Relaxed structures: Hf2ZrTiSi4

Shear strain was applied to Hf2ZrTiSi4 between [010] and [001]. The strain is the decrease of the right angle between them, in hundredths of a radian. Indices refer to the conventional cell of the ordered crystal (Pm). Only the atoms relaxed in the strained cells.

Hf2ZrTiSi4 (Pm), +0.75% shear strain between [010] and [001], relaxed in PBEsol:
8
Lattice="-0.0002 -0.0533 5.1732 -3.7267 -0.014 0 -0.0254 -6.7754 0" pbc="T T T"
Ti -1.868 -1.205 0.644
Si -0.013 -3.025 0.727
Si -3.751 -6.589 1.826
Zr -1.881 -4.609 1.933
Hf -3.734 -2.243 3.253
Si -1.865 -0.356 3.318
Hf -3.747 -5.653 4.519
Si -1.877 -3.705 4.473

Hf2ZrTiSi4 (Pm), +1.5% shear strain between [010] and [001], relaxed in PBEsol:
8
Lattice="-0.0004 -0.0533 5.1732 -3.7267 -0.028 0 -0.0508 -6.7754 0" pbc="T T T"
Ti -1.873 -1.212 0.644
Si -0.025 -3.025 0.726
Si -3.775 -6.603 1.826
Zr -1.899 -4.616 1.933
Hf -3.742 -2.257 3.253
Si -1.866 -0.363 3.318
Hf -3.768 -5.667 4.519
Si -1.89 -3.712 4.473

Hf2ZrTiSi4 (Pm), +2.25% shear strain between [010] and [001], relaxed in PBEsol:
8
Lattice="-0.0006 -0.0533 5.1732 -3.7267 -0.0419 0 -0.0762 -6.7754 0" pbc="T T T"
Ti -1.878 -1.218 0.644
Si -0.038 -3.026 0.726
Si -3.799 -6.617 1.826
Zr -1.916 -4.623 1.933
Hf -3.75 -2.271 3.253
Si -1.867 -0.37 3.318
Hf -3.789 -5.681 4.519
Si -1.904 -3.719 4.474
